Relaxed structures: Ge6SiC

A uniaxial stress strained Ge6SiC along [0001]. Positive strain is tensile. The atoms and the rest of the lattice relaxed, so that the only stress is the imposed one.

Ge6SiC (R3m), relaxed in r2SCAN+rVV10 (our DFT code):
{"group": "R3m", "cell": {"a": 3.808, "c": 37.313}, "sites": [["C", "3a", 0, 0, 0.9407], ["Ge", "3a", 0, 0, 0.193], ["Ge", "3a", 0, 0, 0.2584], ["Ge", "3a", 0, 0, 0.4371], ["Ge", "3a", 0, 0, 0.5022], ["Ge", "3a", 0, 0, 0.6811], ["Ge", "3a", 0, 0, 0.7461], ["Si", "3a", 0, 0, 0.9913]]}

Ge6SiC (R3m), relaxed in HISS (our DFT code):
{"group": "R3m", "cell": {"a": 3.792, "c": 37.183}, "sites": [["C", "3a", 0, 0, 0.9409], ["Ge", "3a", 0, 0, 0.1928], ["Ge", "3a", 0, 0, 0.2582], ["Ge", "3a", 0, 0, 0.437], ["Ge", "3a", 0, 0, 0.5022], ["Ge", "3a", 0, 0, 0.6811], ["Ge", "3a", 0, 0, 0.7463], ["Si", "3a", 0, 0, 0.9915]]}

Ge6SiC (R3m), relaxed in HSE06 (our DFT code):
{"group": "R3m", "cell": {"a": 3.82, "c": 37.457}, "sites": [["C", "3a", 0, 0, 0.0591], ["Ge", "3a", 0, 0, 0.2539], ["Ge", "3a", 0, 0, 0.3191], ["Ge", "3a", 0, 0, 0.4978], ["Ge", "3a", 0, 0, 0.563], ["Ge", "3a", 0, 0, 0.7415], ["Ge", "3a", 0, 0, 0.8071], ["Si", "3a", 0, 0, 0.0086]]}

Ge6SiC (R3m), relaxed in LDA (CP2K):
{"group": "R3m", "cell": {"a": 3.761, "c": 36.902}, "sites": [["C", "3a", 0, 0, 0.9407], ["Ge", "3a", 0, 0, 0.1929], ["Ge", "3a", 0, 0, 0.2583], ["Ge", "3a", 0, 0, 0.4372], ["Ge", "3a", 0, 0, 0.5023], ["Ge", "3a", 0, 0, 0.6811], ["Ge", "3a", 0, 0, 0.7462], ["Si", "3a", 0, 0, 0.9913]]}

Ge6SiC (R3m), -1% uniaxial strain along [0001], relaxed in r2SCAN (our DFT code):
{"group": "R3m", "cell": {"a": 3.828, "c": 37.031}, "sites": [["C", "3a", 0, 0, 0.0593], ["Ge", "3a", 0, 0, 0.2537], ["Ge", "3a", 0, 0, 0.3191], ["Ge", "3a", 0, 0, 0.4976], ["Ge", "3a", 0, 0, 0.563], ["Ge", "3a", 0, 0, 0.7416], ["Ge", "3a", 0, 0, 0.8072], ["Si", "3a", 0, 0, 0.0085]]}

Ge6SiC (R3m), -1% uniaxial strain along [0001], relaxed in PBEsol (our DFT code):
{"group": "R3m", "cell": {"a": 3.819, "c": 37.075}, "sites": [["C", "3a", 0, 0, 0.0596], ["Ge", "3a", 0, 0, 0.254], ["Ge", "3a", 0, 0, 0.3192], ["Ge", "3a", 0, 0, 0.4976], ["Ge", "3a", 0, 0, 0.5628], ["Ge", "3a", 0, 0, 0.7411], ["Ge", "3a", 0, 0, 0.8068], ["Si", "3a", 0, 0, 0.0088]]}

Ge6SiC (R3m), -1% uniaxial strain along [0001], relaxed in r2SCAN+rVV10 (our DFT code):
{"group": "R3m", "cell": {"a": 3.815, "c": 36.943}, "sites": [["C", "3a", 0, 0, 0.9406], ["Ge", "3a", 0, 0, 0.1928], ["Ge", "3a", 0, 0, 0.2584], ["Ge", "3a", 0, 0, 0.4371], ["Ge", "3a", 0, 0, 0.5024], ["Ge", "3a", 0, 0, 0.681], ["Ge", "3a", 0, 0, 0.7463], ["Si", "3a", 0, 0, 0.9915]]}

Ge6SiC (R3m), -1% uniaxial strain along [0001], relaxed in HISS (our DFT code):
{"group": "R3m", "cell": {"a": 3.799, "c": 36.817}, "sites": [["C", "3a", 0, 0, 0.0593], ["Ge", "3a", 0, 0, 0.2535], ["Ge", "3a", 0, 0, 0.3189], ["Ge", "3a", 0, 0, 0.4976], ["Ge", "3a", 0, 0, 0.5631], ["Ge", "3a", 0, 0, 0.7418], ["Ge", "3a", 0, 0, 0.8073], ["Si", "3a", 0, 0, 0.0084]]}

Ge6SiC (R3m), -1% uniaxial strain along [0001], relaxed in HSE06 (our DFT code):
{"group": "R3m", "cell": {"a": 3.826, "c": 37.082}, "sites": [["C", "3a", 0, 0, 0.9407], ["Ge", "3a", 0, 0, 0.1928], ["Ge", "3a", 0, 0, 0.2585], ["Ge", "3a", 0, 0, 0.4369], ["Ge", "3a", 0, 0, 0.5024], ["Ge", "3a", 0, 0, 0.6809], ["Ge", "3a", 0, 0, 0.7463], ["Si", "3a", 0, 0, 0.9915]]}

Ge6SiC (R3m), -1% uniaxial strain along [0001], relaxed in LDA (CP2K):
{"group": "R3m", "cell": {"a": 3.767, "c": 36.533}, "sites": [["C", "3a", 0, 0, 0.0595], ["Ge", "3a", 0, 0, 0.2536], ["Ge", "3a", 0, 0, 0.3189], ["Ge", "3a", 0, 0, 0.4976], ["Ge", "3a", 0, 0, 0.5629], ["Ge", "3a", 0, 0, 0.7417], ["Ge", "3a", 0, 0, 0.8072], ["Si", "3a", 0, 0, 0.0086]]}

Ge6SiC (R3m), -0.5% uniaxial strain along [0001], relaxed in r2SCAN (our DFT code):
{"group": "R3m", "cell": {"a": 3.824, "c": 37.218}, "sites": [["C", "3a", 0, 0, 0.9408], ["Ge", "3a", 0, 0, 0.1929], ["Ge", "3a", 0, 0, 0.2584], ["Ge", "3a", 0, 0, 0.437], ["Ge", "3a", 0, 0, 0.5023], ["Ge", "3a", 0, 0, 0.681], ["Ge", "3a", 0, 0, 0.7462], ["Si", "3a", 0, 0, 0.9914]]}

Ge6SiC (R3m), -0.5% uniaxial strain along [0001], relaxed in PBEsol (our DFT code):
{"group": "R3m", "cell": {"a": 3.815, "c": 37.263}, "sites": [["C", "3a", 0, 0, 0.9405], ["Ge", "3a", 0, 0, 0.1933], ["Ge", "3a", 0, 0, 0.2589], ["Ge", "3a", 0, 0, 0.4372], ["Ge", "3a", 0, 0, 0.5024], ["Ge", "3a", 0, 0, 0.6808], ["Ge", "3a", 0, 0, 0.7459], ["Si", "3a", 0, 0, 0.9911]]}

Ge6SiC (R3m), -0.5% uniaxial strain along [0001], relaxed in r2SCAN+rVV10 (our DFT code):
{"group": "R3m", "cell": {"a": 3.812, "c": 37.13}, "sites": [["C", "3a", 0, 0, 0.9406], ["Ge", "3a", 0, 0, 0.1929], ["Ge", "3a", 0, 0, 0.2584], ["Ge", "3a", 0, 0, 0.4371], ["Ge", "3a", 0, 0, 0.5023], ["Ge", "3a", 0, 0, 0.681], ["Ge", "3a", 0, 0, 0.7462], ["Si", "3a", 0, 0, 0.9914]]}

Ge6SiC (R3m), -0.5% uniaxial strain along [0001], relaxed in HISS (our DFT code):
{"group": "R3m", "cell": {"a": 3.795, "c": 37.003}, "sites": [["C", "3a", 0, 0, 0.9408], ["Ge", "3a", 0, 0, 0.1927], ["Ge", "3a", 0, 0, 0.2582], ["Ge", "3a", 0, 0, 0.437], ["Ge", "3a", 0, 0, 0.5023], ["Ge", "3a", 0, 0, 0.6811], ["Ge", "3a", 0, 0, 0.7464], ["Si", "3a", 0, 0, 0.9916]]}

Ge6SiC (R3m), -0.5% uniaxial strain along [0001], relaxed in HSE06 (our DFT code):
{"group": "R3m", "cell": {"a": 3.823, "c": 37.269}, "sites": [["C", "3a", 0, 0, 0.0592], ["Ge", "3a", 0, 0, 0.2538], ["Ge", "3a", 0, 0, 0.3191], ["Ge", "3a", 0, 0, 0.4977], ["Ge", "3a", 0, 0, 0.563], ["Ge", "3a", 0, 0, 0.7415], ["Ge", "3a", 0, 0, 0.8071], ["Si", "3a", 0, 0, 0.0086]]}

Ge6SiC (R3m), -0.5% uniaxial strain along [0001], relaxed in LDA (CP2K):
{"group": "R3m", "cell": {"a": 3.764, "c": 36.717}, "sites": [["C", "3a", 0, 0, 0.0594], ["Ge", "3a", 0, 0, 0.2537], ["Ge", "3a", 0, 0, 0.3189], ["Ge", "3a", 0, 0, 0.4976], ["Ge", "3a", 0, 0, 0.5629], ["Ge", "3a", 0, 0, 0.7417], ["Ge", "3a", 0, 0, 0.8071], ["Si", "3a", 0, 0, 0.0086]]}

Ge6SiC (R3m), +0.5% uniaxial strain along [0001], relaxed in r2SCAN (our DFT code):
{"group": "R3m", "cell": {"a": 3.818, "c": 37.593}, "sites": [["C", "3a", 0, 0, 0.9409], ["Ge", "3a", 0, 0, 0.193], ["Ge", "3a", 0, 0, 0.2585], ["Ge", "3a", 0, 0, 0.4371], ["Ge", "3a", 0, 0, 0.5022], ["Ge", "3a", 0, 0, 0.681], ["Ge", "3a", 0, 0, 0.746], ["Si", "3a", 0, 0, 0.9913]]}

Ge6SiC (R3m), +0.5% uniaxial strain along [0001], relaxed in PBEsol (our DFT code):
{"group": "R3m", "cell": {"a": 3.808, "c": 37.637}, "sites": [["C", "3a", 0, 0, 0.0593], ["Ge", "3a", 0, 0, 0.2543], ["Ge", "3a", 0, 0, 0.3191], ["Ge", "3a", 0, 0, 0.4978], ["Ge", "3a", 0, 0, 0.5627], ["Ge", "3a", 0, 0, 0.7411], ["Ge", "3a", 0, 0, 0.8066], ["Si", "3a", 0, 0, 0.0091]]}

Ge6SiC (R3m), +0.5% uniaxial strain along [0001], relaxed in r2SCAN+rVV10 (our DFT code):
{"group": "R3m", "cell": {"a": 3.805, "c": 37.503}, "sites": [["C", "3a", 0, 0, 0.9408], ["Ge", "3a", 0, 0, 0.1931], ["Ge", "3a", 0, 0, 0.2584], ["Ge", "3a", 0, 0, 0.4372], ["Ge", "3a", 0, 0, 0.5022], ["Ge", "3a", 0, 0, 0.6811], ["Ge", "3a", 0, 0, 0.746], ["Si", "3a", 0, 0, 0.9912]]}

Ge6SiC (R3m), +0.5% uniaxial strain along [0001], relaxed in HISS (our DFT code):
{"group": "R3m", "cell": {"a": 3.789, "c": 37.375}, "sites": [["C", "3a", 0, 0, 0.0591], ["Ge", "3a", 0, 0, 0.2538], ["Ge", "3a", 0, 0, 0.3189], ["Ge", "3a", 0, 0, 0.4978], ["Ge", "3a", 0, 0, 0.5629], ["Ge", "3a", 0, 0, 0.7418], ["Ge", "3a", 0, 0, 0.8071], ["Si", "3a", 0, 0, 0.0086]]}

Ge6SiC (R3m), +0.5% uniaxial strain along [0001], relaxed in HSE06 (our DFT code):
{"group": "R3m", "cell": {"a": 3.816, "c": 37.644}, "sites": [["C", "3a", 0, 0, 0.059], ["Ge", "3a", 0, 0, 0.254], ["Ge", "3a", 0, 0, 0.319], ["Ge", "3a", 0, 0, 0.4978], ["Ge", "3a", 0, 0, 0.5629], ["Ge", "3a", 0, 0, 0.7415], ["Ge", "3a", 0, 0, 0.807], ["Si", "3a", 0, 0, 0.0087]]}

Ge6SiC (R3m), +0.5% uniaxial strain along [0001], relaxed in LDA (CP2K):
{"group": "R3m", "cell": {"a": 3.758, "c": 37.086}, "sites": [["C", "3a", 0, 0, 0.0592], ["Ge", "3a", 0, 0, 0.2539], ["Ge", "3a", 0, 0, 0.3188], ["Ge", "3a", 0, 0, 0.4978], ["Ge", "3a", 0, 0, 0.5628], ["Ge", "3a", 0, 0, 0.7417], ["Ge", "3a", 0, 0, 0.807], ["Si", "3a", 0, 0, 0.0088]]}

Ge6SiC (R3m), +1% uniaxial strain along [0001], relaxed in r2SCAN (our DFT code):
{"group": "R3m", "cell": {"a": 3.815, "c": 37.78}, "sites": [["C", "3a", 0, 0, 0.941], ["Ge", "3a", 0, 0, 0.1931], ["Ge", "3a", 0, 0, 0.2585], ["Ge", "3a", 0, 0, 0.4372], ["Ge", "3a", 0, 0, 0.5021], ["Ge", "3a", 0, 0, 0.6811], ["Ge", "3a", 0, 0, 0.7459], ["Si", "3a", 0, 0, 0.9912]]}

Ge6SiC (R3m), +1% uniaxial strain along [0001], relaxed in PBEsol (our DFT code):
{"group": "R3m", "cell": {"a": 3.805, "c": 37.824}, "sites": [["C", "3a", 0, 0, 0.0592], ["Ge", "3a", 0, 0, 0.2544], ["Ge", "3a", 0, 0, 0.3191], ["Ge", "3a", 0, 0, 0.4979], ["Ge", "3a", 0, 0, 0.5627], ["Ge", "3a", 0, 0, 0.7411], ["Ge", "3a", 0, 0, 0.8065], ["Si", "3a", 0, 0, 0.0091]]}

Ge6SiC (R3m), +1% uniaxial strain along [0001], relaxed in r2SCAN+rVV10 (our DFT code):
{"group": "R3m", "cell": {"a": 3.802, "c": 37.689}, "sites": [["C", "3a", 0, 0, 0.0591], ["Ge", "3a", 0, 0, 0.2541], ["Ge", "3a", 0, 0, 0.3189], ["Ge", "3a", 0, 0, 0.4979], ["Ge", "3a", 0, 0, 0.5628], ["Ge", "3a", 0, 0, 0.7416], ["Ge", "3a", 0, 0, 0.8069], ["Si", "3a", 0, 0, 0.0088]]}

Ge6SiC (R3m), +1% uniaxial strain along [0001], relaxed in HISS (our DFT code):
{"group": "R3m", "cell": {"a": 3.786, "c": 37.561}, "sites": [["C", "3a", 0, 0, 0.941], ["Ge", "3a", 0, 0, 0.1929], ["Ge", "3a", 0, 0, 0.2582], ["Ge", "3a", 0, 0, 0.4371], ["Ge", "3a", 0, 0, 0.5021], ["Ge", "3a", 0, 0, 0.6812], ["Ge", "3a", 0, 0, 0.7461], ["Si", "3a", 0, 0, 0.9914]]}

Ge6SiC (R3m), +1% uniaxial strain along [0001], relaxed in HSE06 (our DFT code):
{"group": "R3m", "cell": {"a": 3.813, "c": 37.831}, "sites": [["C", "3a", 0, 0, 0.9411], ["Ge", "3a", 0, 0, 0.1931], ["Ge", "3a", 0, 0, 0.2585], ["Ge", "3a", 0, 0, 0.4371], ["Ge", "3a", 0, 0, 0.5021], ["Ge", "3a", 0, 0, 0.681], ["Ge", "3a", 0, 0, 0.7459], ["Si", "3a", 0, 0, 0.9912]]}

Ge6SiC (R3m), +1% uniaxial strain along [0001], relaxed in LDA (CP2K):
{"group": "R3m", "cell": {"a": 3.755, "c": 37.271}, "sites": [["C", "3a", 0, 0, 0.0592], ["Ge", "3a", 0, 0, 0.254], ["Ge", "3a", 0, 0, 0.3188], ["Ge", "3a", 0, 0, 0.4978], ["Ge", "3a", 0, 0, 0.5628], ["Ge", "3a", 0, 0, 0.7417], ["Ge", "3a", 0, 0, 0.8069], ["Si", "3a", 0, 0, 0.0089]]}

Ge6SiC (R3m), +1% uniaxial strain along [0001], other dimensions held, relaxed in r2SCAN (our DFT code):
{"group": "R3m", "cell": {"a": 3.821, "c": 37.78}, "sites": [["C", "3a", 0, 0, 0.059], ["Ge", "3a", 0, 0, 0.2541], ["Ge", "3a", 0, 0, 0.319], ["Ge", "3a", 0, 0, 0.4978], ["Ge", "3a", 0, 0, 0.5629], ["Ge", "3a", 0, 0, 0.7415], ["Ge", "3a", 0, 0, 0.807], ["Si", "3a", 0, 0, 0.0088]]}

Ge6SiC (R3m), +1% uniaxial strain along [0001], other dimensions held, relaxed in PBEsol (our DFT code):
{"group": "R3m", "cell": {"a": 3.812, "c": 37.824}, "sites": [["C", "3a", 0, 0, 0.9408], ["Ge", "3a", 0, 0, 0.1934], ["Ge", "3a", 0, 0, 0.2589], ["Ge", "3a", 0, 0, 0.4373], ["Ge", "3a", 0, 0, 0.5022], ["Ge", "3a", 0, 0, 0.6809], ["Ge", "3a", 0, 0, 0.7457], ["Si", "3a", 0, 0, 0.9909]]}

Ge6SiC (R3m), +1% uniaxial strain along [0001], other dimensions held, relaxed in r2SCAN+rVV10 (our DFT code):
{"group": "R3m", "cell": {"a": 3.808, "c": 37.689}, "sites": [["C", "3a", 0, 0, 0.9409], ["Ge", "3a", 0, 0, 0.1931], ["Ge", "3a", 0, 0, 0.2584], ["Ge", "3a", 0, 0, 0.4372], ["Ge", "3a", 0, 0, 0.5021], ["Ge", "3a", 0, 0, 0.6811], ["Ge", "3a", 0, 0, 0.7459], ["Si", "3a", 0, 0, 0.9912]]}

Ge6SiC (R3m), +1% uniaxial strain along [0001], other dimensions held, relaxed in HISS (our DFT code):
{"group": "R3m", "cell": {"a": 3.792, "c": 37.561}, "sites": [["C", "3a", 0, 0, 0.941], ["Ge", "3a", 0, 0, 0.1929], ["Ge", "3a", 0, 0, 0.2582], ["Ge", "3a", 0, 0, 0.4371], ["Ge", "3a", 0, 0, 0.5021], ["Ge", "3a", 0, 0, 0.6812], ["Ge", "3a", 0, 0, 0.7461], ["Si", "3a", 0, 0, 0.9914]]}

Ge6SiC (R3m), +1% uniaxial strain along [0001], other dimensions held, relaxed in HSE06 (our DFT code):
{"group": "R3m", "cell": {"a": 3.82, "c": 37.831}, "sites": [["C", "3a", 0, 0, 0.0589], ["Ge", "3a", 0, 0, 0.254], ["Ge", "3a", 0, 0, 0.319], ["Ge", "3a", 0, 0, 0.4979], ["Ge", "3a", 0, 0, 0.5629], ["Ge", "3a", 0, 0, 0.7415], ["Ge", "3a", 0, 0, 0.8069], ["Si", "3a", 0, 0, 0.0088]]}

Ge6SiC (R3m), +1% uniaxial strain along [0001], other dimensions held, relaxed in LDA (CP2K):
{"group": "R3m", "cell": {"a": 3.761, "c": 37.271}, "sites": [["C", "3a", 0, 0, 0.9409], ["Ge", "3a", 0, 0, 0.193], ["Ge", "3a", 0, 0, 0.2583], ["Ge", "3a", 0, 0, 0.4372], ["Ge", "3a", 0, 0, 0.5022], ["Ge", "3a", 0, 0, 0.6812], ["Ge", "3a", 0, 0, 0.7461], ["Si", "3a", 0, 0, 0.9912]]}
